Crystal record: Pd3Cu2Sb (Cmmm)

This crystal was modelled from Pd3Ag2Sn (Cmmm) by replacing Sn by Sb, then replacing Ag by Cu.

Method
Our DFT code relaxed the cell in r2SCAN, with our DFT code's soft PAW datasets, plane waves to 500 eV, Gaussian smearing of 0.1 eV. A copy was also relaxed with the hybrid HSE06 (our DFT code), PBEsol (our DFT code) and the machine-learned potential PET-MAD-S 1.6.

Computing times, on virtual CPUs of a shared AMD EPYC server
Method | k-points | One run
r2SCAN (our DFT code) | 9×9×9 | 68 s on 1 CPU
r2SCAN (VASP) | 9×9×9 | not given
PBEsol (our DFT code) | 9×9×9 | 54 s on 1 CPU
mBEEF (VASP) | 9×9×9 | not given
r2SCAN+SOC (our DFT code) | 9×9×9 | 94 s on 2 CPUs
HSE06 (our DFT code) | 9×9×9 | 59 s on 8 CPUs
PET-MAD-S 1.6 | n/a | under 1 s on 1 CPU
PBEsol+DMFT (w2dynamics) | 10×10×10 | not given
One run is the wall time to compute the 6-atom cell from scratch, at fixed geometry with those k-points, plus any analysis of its bands, orbitals and charges, which differs between methods. DMFT's k-points and times are for primitive cells, which can have fewer atoms, and one run covers its bands and all the iterations of its loop.

HSE06 tends to make a metal's bands too wide and its moments too large, so a GGA is often nearer to measurement. The density of states is a broadened average over interpolated bands, and can be 20% or more from the value at the Fermi level itself.

Properties
Property | Method and value
Formation energy (eV/atom) | r2SCAN gives −0.242, HSE06 gives −0.402, PBEsol gives −0.258, PET-MAD-S 1.6 gives −0.261
Volume per atom (Å³) | r2SCAN gives 14.82, HSE06 gives 14.91, PBEsol gives 14.51, PET-MAD-S 1.6 gives 14.87
Bulk modulus (GPa) | PBEsol gives 169, PET-MAD-S 1.6 gives 129
Density of states within 0.4 eV of E_F (states/eV per atom) | r2SCAN gives 0.35, HSE06 gives 0.28, PBEsol gives 0.37
Shear modulus (GPa) | PBEsol gives 54, PET-MAD-S 1.6 gives 44
Debye temperature from elasticity (K) | PBEsol gives 306, PET-MAD-S 1.6 gives 277

It has no band gap in r2SCAN. It has none in HSE06 either. Dynamical mean-field theory (PBEsol+DMFT in w2dynamics; U = 5.1 eV and J = 0.7 eV on Pd d; a static U of 2 eV on Sb p) describes the paramagnet at 600 K. Such results depend on U and J, and some true Mott insulators stay metals. The paramagnet is a Fermi liquid. It has a mass enhancement of 1.0 and no large unscreened d moment.

Stability
At 0 K, PBEsol finds no imaginary vibration at the zone centre.

Structure
The crystal is orthorhombic, Cmmm (No. 65), with a = 4.019 Å, b = 11.758 Å, c = 3.763 Å. Its sites are Pd 2a (0, 0, 0), 4i (0, 0.3313, 0); Cu 4j (0, 0.1764, 1/2); Sb 2c (0, 1/2, 1/2).